Relaxed structures: SrSnS3

One point defect at a time was put into SrSnS3: S vacancy (next to 2 Sn); Sn-on-S antisite (next to 1 Sn); Sn vacancy. The perfect cell has 40 atoms. Its lattice was held, and the atoms relaxed.

SrSnS3 (Pnma), relaxed in r2SCAN:
{"group": "Pnma", "cell": {"a": 8.339, "b": 3.888, "c": 14.179}, "sites": [["S", "4c", 0.0262, 0.25, 0.3957], ["S", "4c", 0.1527, 0.25, 0.9953], ["S", "4c", 0.2039, 0.75, 0.215], ["Sn", "4c", 0.1722, 0.25, 0.5579], ["Sr", "4c", 0.0757, 0.75, 0.8231]]}

A neutral S vacancy (next to 2 Sn) in SrSnS3 (Pnma), 40-atom cell, relaxed in r2SCAN:
39
Lattice="0 -7.7756 0 8.3385 0 0 0 3.8878 14.1786" pbc="T T T"
S 1.35 -2.994 0.087
Sn 5.61 -6.847 0.806
Sn 5.666 -2.888 0.787
S 3.949 -4.902 1.442
S 4.052 -1.013 1.504
Sr 0.655 -4.867 2.506
Sr 0.639 -1.056 2.568
S 6.69 -6.826 3.035
S 6.687 -2.977 3.014
S 2.487 -2.954 4.046
S 2.467 0.942 4.01
Sr 4.819 -0.996 4.517
Sr 4.818 -4.897 4.555
S 8.128 -4.873 5.601
S 8.127 -1.004 5.589
Sn 1.447 -2.936 6.273
Sn 1.433 0.947 6.255
S 5.433 -2.943 6.986
S 5.435 0.954 6.987
S 2.898 -0.988 7.146
S 2.894 -4.889 7.151
Sn 6.89 -4.88 7.885
Sn 6.878 -0.993 7.875
S 0.203 -2.919 8.561
S 0.204 0.946 8.551
Sr 3.499 -2.955 9.637
Sr 3.49 0.971 9.597
S 5.834 -4.895 10.1
S 5.83 -0.978 10.09
S 1.704 -1.016 11.205
S 1.647 2.91 11.193
Sr 7.575 -2.938 11.563
Sr 7.722 0.935 11.699
S 4.283 -2.848 12.729
S 4.641 1.07 12.652
Sn 3.036 -0.647 13.227
Sn 2.163 3.418 13.598
S 7.181 -1.133 14.119
S 7.194 2.953 14.087

A neutral S vacancy (next to 2 Sn) in SrSnS3 (Pnma), 40-atom cell, relaxed in PBEsol:
39
Lattice="0 -7.7364 0 8.1164 0 0 0 3.8682 14.106" pbc="T T T"
S 1.179 -3.055 0.067
Sn 5.458 -6.819 0.841
Sn 5.527 -2.867 0.849
S 3.796 -4.869 1.461
S 3.949 -1.01 1.643
Sr 0.698 -4.839 2.514
Sr 0.735 -1.051 2.508
S 6.599 -6.789 3.046
S 6.591 -2.954 3.057
S 2.498 -2.936 3.996
S 2.479 0.941 3.955
Sr 4.765 -4.87 4.54
Sr 4.786 -0.983 4.537
S 7.889 -0.996 5.518
S 7.878 -4.842 5.553
Sn 1.421 -2.912 6.208
Sn 1.409 0.945 6.185
S 5.228 -2.919 6.993
S 5.231 0.963 6.983
S 2.874 -4.858 7.08
S 2.881 -0.978 7.084
Sn 6.699 -4.843 7.887
Sn 6.682 -0.974 7.871
S 0.22 -2.885 8.549
S 0.225 0.937 8.527
Sr 3.328 0.953 9.521
Sr 3.345 -2.944 9.565
S 5.613 -4.877 10.094
S 5.61 -0.968 10.092
S 1.506 2.861 10.964
S 1.585 -1.033 11.111
Sr 7.321 -2.923 11.53
Sr 7.441 0.939 11.623
S 4.253 -2.776 12.593
S 4.33 1.261 12.641
Sn 2.904 -0.679 13.147
Sn 2.267 3.158 13.351
S 7.071 2.936 14.033
S 6.974 -1.092 14.065

A neutral Sn-on-S antisite (next to 1 Sn) in SrSnS3 (Pnma), 40-atom cell, relaxed in r2SCAN:
40
Lattice="0 -7.7756 0 8.3385 0 0 0 3.8878 14.1786" pbc="T T T"
S 1.17 -2.916 0.068
Sn 5.533 -6.804 0.827
Sn 5.501 -2.916 0.82
S 3.796 -4.951 1.601
S 3.796 -0.881 1.601
Sr 0.404 -4.801 2.381
Sr 0.404 -1.031 2.381
S 6.655 -6.804 3.033
S 6.554 -2.916 3.027
Sn 2.868 -6.804 3.347
S 2.52 -2.916 4.031
Sr 5.119 -4.807 4.837
Sr 5.119 -1.025 4.837
S 8.115 -4.745 5.6
S 8.115 -1.087 5.6
Sn 1.55 0.972 6.147
Sn 1.497 -2.916 6.268
S 5.525 0.972 7.095
S 2.964 -4.788 7.198
S 5.51 -2.916 7.185
S 2.964 -1.044 7.198
Sn 7.024 -4.855 7.968
Sn 7.024 -0.977 7.968
S 0.338 0.972 8.513
S 0.304 -2.916 8.637
Sr 3.53 0.972 9.532
Sr 3.56 -2.916 9.603
S 5.9 -4.889 10.172
S 5.9 -0.943 10.172
S 1.681 -0.958 11.12
S 1.681 2.902 11.12
Sr 7.685 -2.916 11.607
Sr 7.713 0.972 11.638
S 4.294 -2.916 12.736
S 4.274 0.972 12.783
Sn 2.623 -0.999 13.368
Sn 2.623 2.943 13.368
S 6.921 -0.957 14.099
S 6.921 2.901 14.099
S 1.096 -2.916 14.163

A neutral Sn-on-S antisite (next to 1 Sn) in SrSnS3 (Pnma), 40-atom cell, relaxed in PBEsol:
40
Lattice="0 -7.7364 0 8.1164 0 0 0 3.8682 14.106" pbc="T T T"
S 1.088 -2.901 0.042
Sn 5.41 -6.769 0.842
Sn 5.362 -2.901 0.843
S 3.677 -4.917 1.64
S 3.677 -0.885 1.64
Sr 0.443 -4.766 2.362
Sr 0.443 -1.037 2.362
S 6.526 -6.769 3.064
S 6.446 -2.901 3.051
Sn 2.822 -6.769 3.319
S 2.523 -2.901 3.986
Sr 5.012 -4.775 4.793
Sr 5.012 -1.027 4.793
S 7.915 -4.732 5.538
S 7.915 -1.07 5.538
Sn 1.522 0.967 6.11
Sn 1.486 -2.901 6.221
S 2.953 -4.778 7.147
S 5.305 -2.901 7.148
S 2.953 -1.025 7.147
S 5.317 0.967 7.063
Sn 6.814 -4.833 7.938
Sn 6.814 -0.969 7.938
S 0.348 0.967 8.493
S 0.318 -2.901 8.61
Sr 3.386 0.967 9.508
Sr 3.404 -2.901 9.569
S 5.674 -4.86 10.14
S 5.674 -0.942 10.14
S 1.566 -0.957 11.031
S 1.566 2.891 11.031
Sr 7.413 -2.901 11.562
Sr 7.433 0.967 11.59
S 4.209 -2.901 12.639
S 4.194 0.967 12.666
Sn 2.545 -0.991 13.272
Sn 2.545 2.925 13.272
S 6.796 -0.95 14.041
S 6.796 2.884 14.041
S 1.024 -2.901 14.099

A neutral Sn vacancy in SrSnS3 (Pnma), 40-atom cell, relaxed in r2SCAN:
39
Lattice="0 -7.7756 0 8.3385 0 0 0 3.8878 14.1786" pbc="T T T"
S 1.335 -6.804 0.034
S 1.32 -2.916 0.065
Sn 5.665 -6.804 0.815
Sn 5.686 -2.916 0.786
S 4.017 -4.826 1.429
S 4.017 -1.005 1.429
Sr 0.695 -4.935 2.554
Sr 0.695 -0.897 2.554
S 6.654 -6.804 3.044
S 6.639 -2.916 3.032
S 2.342 -2.916 4.028
S 2.487 0.972 3.976
Sr 4.654 -4.932 4.424
Sr 4.654 -0.9 4.424
S 7.786 -4.747 5.685
S 7.786 -1.085 5.685
Sn 1.052 -2.916 6.097
S 4.354 -2.916 6.978
S 5.505 0.972 7.123
S 3.061 -4.531 7.18
S 3.061 -1.301 7.18
Sn 7.208 -5.103 8.015
Sn 7.208 -0.728 8.015
S 0.244 -2.916 8.562
S 0.5 0.972 8.735
Sr 3.63 0.972 9.584
Sr 3.506 -2.916 9.841
S 5.934 -4.811 10.071
S 5.934 -1.02 10.071
S 1.732 -0.949 11.143
S 1.732 2.893 11.143
Sr 7.768 -2.916 11.704
Sr 7.744 0.972 11.692
S 4.438 0.972 12.633
S 4.451 -2.916 12.698
Sn 2.778 -0.954 13.367
Sn 2.778 2.897 13.367
S 7.134 -0.987 14.084
S 7.134 2.931 14.084

A neutral Sn vacancy in SrSnS3 (Pnma), 40-atom cell, relaxed in PBEsol:
39
Lattice="0 -7.7364 0 8.1164 0 0 0 3.8682 14.106" pbc="T T T"
S 1.241 -6.769 0.012
S 1.226 -2.901 0.039
Sn 5.52 -6.769 0.848
Sn 5.547 -2.901 0.817
S 3.875 -4.804 1.457
S 3.875 -0.999 1.457
Sr 0.728 -4.901 2.521
Sr 0.728 -0.901 2.521
S 6.537 -6.769 3.069
S 6.522 -2.901 3.062
S 2.461 0.967 3.94
S 2.353 -2.901 3.974
Sr 4.595 -4.9 4.42
Sr 4.595 -0.903 4.42
S 7.565 -4.748 5.64
S 7.565 -1.055 5.64
Sn 1.041 -2.901 6.034
S 4.298 -2.901 6.933
S 3 -4.52 7.119
S 3 -1.282 7.119
S 5.303 0.967 7.097
Sn 6.998 -5.066 7.987
Sn 6.998 -0.736 7.987
S 0.26 -2.901 8.531
S 0.498 0.967 8.733
Sr 3.495 0.967 9.553
Sr 3.352 -2.901 9.752
S 5.717 -4.783 10.048
S 5.717 -1.02 10.048
S 1.626 -0.94 11.05
S 1.626 2.875 11.05
Sr 7.501 -2.901 11.64
Sr 7.475 0.967 11.629
S 4.344 0.967 12.54
S 4.358 -2.901 12.605
Sn 2.693 -0.951 13.269
Sn 2.693 2.885 13.269
S 6.996 -0.982 14.04
S 6.996 2.916 14.04
